Relaxed structures: Fe2CoPd3Ni2

Biaxial strain was applied to Fe2CoPd3Ni2 in the (100) plane. Positive strain is tensile. Indices refer to the conventional cell of the ordered crystal (Pmmm). On the tetragonal axes of the simpler crystal in which Fe and Pd aren't told apart, (100) is of the type {100}. The atoms and the rest of the lattice relaxed, so that the only stress is the imposed one.

Fe2CoPd3Ni2 (Pmmm), -1.5% biaxial strain in the (100) plane, spin-polarized, relaxed in LDA (VASP):
{"group": "Pmmm", "cell": {"a": 3.639, "b": 3.651, "c": 7.124}, "sites": [["Co", "1b", 0.5, 0, 0], ["Fe", "2q", 0, 0, 0.2354], ["Ni", "1e", 0, 0.5, 0], ["Ni", "1g", 0, 0.5, 0.5], ["Pd", "1d", 0.5, 0, 0.5], ["Pd", "2t", 0.5, 0.5, 0.2405]]}

Fe2CoPd3Ni2 (Pmmm), +1.5% biaxial strain in the (100) plane, spin-polarized, relaxed in LDA (VASP):
{"group": "Pmmm", "cell": {"a": 3.506, "b": 3.762, "c": 7.341}, "sites": [["Co", "1b", 0.5, 0, 0], ["Fe", "2q", 0, 0, 0.2336], ["Ni", "1e", 0, 0.5, 0], ["Ni", "1g", 0, 0.5, 0.5], ["Pd", "1d", 0.5, 0, 0.5], ["Pd", "2t", 0.5, 0.5, 0.2429]]}

Fe2CoPd3Ni2 (Pmmm), +3% biaxial strain in the (100) plane, spin-polarized, relaxed in LDA (VASP):
{"group": "Pmmm", "cell": {"a": 3.438, "b": 3.818, "c": 7.449}, "sites": [["Co", "1b", 0.5, 0, 0], ["Fe", "2q", 0, 0, 0.2329], ["Ni", "1e", 0, 0.5, 0], ["Ni", "1g", 0, 0.5, 0.5], ["Pd", "1d", 0.5, 0, 0.5], ["Pd", "2t", 0.5, 0.5, 0.244]]}

Fe2CoPd3Ni2 (Pmmm), +3% biaxial strain in the (100) plane, other dimensions held, spin-polarized, relaxed in LDA (VASP):
{"group": "Pmmm", "cell": {"a": 3.573, "b": 3.818, "c": 7.449}, "sites": [["Co", "1b", 0.5, 0, 0], ["Fe", "2q", 0, 0, 0.2331], ["Ni", "1e", 0, 0.5, 0], ["Ni", "1g", 0, 0.5, 0.5], ["Pd", "1d", 0.5, 0, 0.5], ["Pd", "2t", 0.5, 0.5, 0.2426]]}
